Crystal record: CaNi2Cr2O8 (P1)

The starting structure is that of BaNi2V2O8 (R-3), with V replaced by Cr, and Ba replaced by Ca.

Method
VASP relaxed the atoms and the lattice in PBE+U, with PBE PAW potentials (O, Ca_pv, Cr_pv, Ni_pv), a 520 eV cutoff, Gaussian smearing of 0.05 eV, U = 3.7 eV on Cr d, U = 6.2 eV on Ni d and 5×5×5 k-points along the computed cell's own vectors. r2SCAN was run once at that geometry, with no U, from the same starting spins. Its potential for Cr has the 3p shell in the core. The spins are collinear and spin–orbit coupling is left out, so no moment has an orbital part. An atom's moment is the part within a sphere round it, so the atoms' moments needn't add up to the cell's. In a test, such moments on V to Ni lay typically 0.2 to 0.4 μB from measured ordered moments. In a test, a search of spin orders like the one below ended with antiparallel spins for three in four known antiferromagnets, and with parallel ones for seven in eight ferromagnets.

Computing times, on virtual CPUs of a shared Intel Xeon server
Method | k-points | Work | Runs | Total CPU time
PBE+U (VASP) | 5×5×5 | 1 cell of 13 atoms, relaxed | 47 | 27 h
r2SCAN (VASP) | 5×5×5 | 1 cell of 13 atoms, fixed geometry | 1 | 67 min
A total includes any relaxation, mostly from another method's geometry, and further runs for band edges, spin states, other properties or references, whose cells and meshes can differ.

The PBE+U formation energy is against the pure elements, each relaxed by the same method but with no U on Cr or Ni. It includes the fitted corrections of Wang et al. (2021) that the Materials Project uses: −0.687 eV for each O, −1.999 eV for each Cr and −2.541 eV for each Ni. In a test on known compounds, such values lay typically 0.05 eV per atom from measured enthalpies, and over 0.18 in one case of ten. It doesn't show whether the crystal is stable against other compounds.

Structure
The crystal is triclinic, P1 (No. 1), with a = 4.993 Å, b = 5.032 Å, c = 7.490 Å, α = 74.1°, β = 89.9°, γ = 61.6°. These and the sites are of the conventional cell, and the computed one has 13 atoms.

Element | Site | Position | Spin moment in PBE+U (μB) | Spin moment in r2SCAN (μB)
O | 1a | 0.6735, 0.6623, 0.9753 | −0.06 | −0.04
O | 1a | 0.3349, 0.2439, 0.0291 | −0.06 | −0.05
O | 1a | 0.5740, 0.2167, 0.6791 | 0.00 | 0.03
O | 1a | 0.2025, 0.9177, 0.6870 | 0.01 | 0.06
O | 1a | 0.8687, 0.5695, 0.6629 | 0.02 | 0.06
O | 1a | 0.4591, 0.7561, 0.3502 | 0.01 | 0.05
O | 1a | 0.8036, 0.0763, 0.3175 | 0.00 | 0.04
O | 1a | 0.1537, 0.4049, 0.3501 | 0.01 | 0.04
Ca | 1a | 0.9221, 0.1371, 0.9624 | 0.02 | 0.02
Cr | 1a | 0.5725, 0.8558, 0.7473 | 1.22 | 1.25
Cr | 1a | 0.4380, 0.1246, 0.2617 | 1.22 | 1.16
Ni | 1a | 0.1756, 0.6607, 0.5144 | 1.78 | 1.64
Ni | 1a | 0.8381, 0.3289, 0.4885 | 1.78 | 1.62

Results
Property | Method and value
Net spin moment of the 13-atom cell | PBE+U gives 6.00 μB, r2SCAN gives 6.00 μB
Formation energy | PBE+U gives −1.828 eV/atom
Volume | PBE+U gives 12.11 Å³ per atom

In PBE+U the state given has parallel spins, and a gap at the computed k-points. Its spins started with sizes of 4 μB on Cr and 3 μB on Ni. The crystal was first relaxed from a start with parallel spins, and two other patterns of signs were then tried at that geometry. The first state was taken further. The nearest other had antiparallel spins that cancel, and lay 40 meV per atom of Cr or Ni above it. An order that wasn't tried may lie lower. While the symmetry was kept, the lowest of these states had partly filled d levels and no gap. So it was relaxed again with no symmetry, which lets the d orbitals fill otherwise. That lowered it by 34 meV per atom, and gave the structure and values here. The orders weren't compared again. Any distortions of under 0.02 Å were then averaged out. The crystal started in the space group R-3 and ended in P1. That change may belong to this one state at 0 K, and need not be seen in a sample.